Relaxed structures: CaMn2Ge2

In CaMn2Ge2, every Ge atom was replaced by Ga or Pb. Each began in the structure of CaMn2Ge2, and the atoms and the lattice relaxed within its symmetry.

CaMn2Ge2 (I4/mmm), spin-polarized, relaxed in PBE (VASP):
{"group": "I4/mmm", "cell": {"a": 3.998, "c": 10.998}, "sites": [["Ca", "2a", 0, 0, 0], ["Ge", "4e", 0, 0, 0.3763], ["Mn", "4d", 0, 0.5, 0.25]]}
